Crystal record: In3NPAs (Cm)

The starting structure is that of InAs (F-43m), with 1/3 of the As replaced by N and 1/3 of the As replaced by P in one ordered arrangement.

Method
r2SCAN: meta-GGA DFT (VASP), gave the structure
PBE: plane-wave DFT (VASP), relaxed for itself
MACE-MPA-0+D3(BJ): machine-learned potential, relaxed for itself

Computing times, on virtual CPUs of a shared server
Method | k-points | One run
r2SCAN (VASP) | 6×5×6 | not given
r2SCAN (GPAW) | 6×5×6 | 9.5 min on 8 CPUs
PBE (VASP) | 6×5×6 | not given
HSE06+D3(BJ) (VASP) | 4×3×4 | not given
MACE-MPA-0+D3(BJ) | n/a | under 1 s on 1 CPU
One run is the wall time to compute the 6-atom cell from scratch, at fixed geometry with those k-points, plus any analysis of its bands, orbitals and charges, which differs between methods.

The formation energy's elemental references include orthorhombic P. The hardness isn't simulated, but is estimated as 0.151 times the shear modulus, by Teter's empirical rule. In tests on known covalent crystals, that was typically within 20% of the measured hardness, and at times 50% off. It leaves out the hardening of real samples by alloying, dopants and other defects.

Structure
The crystal is monoclinic (Cm). Its primitive cell in POSCAR format:
In3NPAs
1.0
0 3.9981 0
-2.3955 0 5.0799
6.6723 -1.999 0.0399
N P As In
1 1 1 3
Direct
0.0012 0.9983 0.0023
0.6631 0.6668 0.3261
0.3358 0.341 0.6717
0.5038 0.8053 0.0077
0.1446 0.375 0.2892
0.8515 0.0636 0.703

Properties
Property | r2SCAN | PBE | MACE-MPA-0+D3(BJ)
Formation energy (eV/atom) | −0.193 | −0.032 | −0.074
Volume per atom (Å³) | 22.65 | 23.38 | 22.44
Bulk modulus (GPa) | n/a | 67 | 76
Vickers hardness estimate (GPa) | n/a | 4.8 | 4.0
Shear modulus (GPa) | n/a | 32 | 26
Debye temperature from elasticity (K) | n/a | 279 | 254
Highest TO phonon at Γ (cm⁻¹) | n/a | 476 | 479

It has no band gap in r2SCAN.

Stability
At 0 K, PBE finds no imaginary vibration at the zone centre.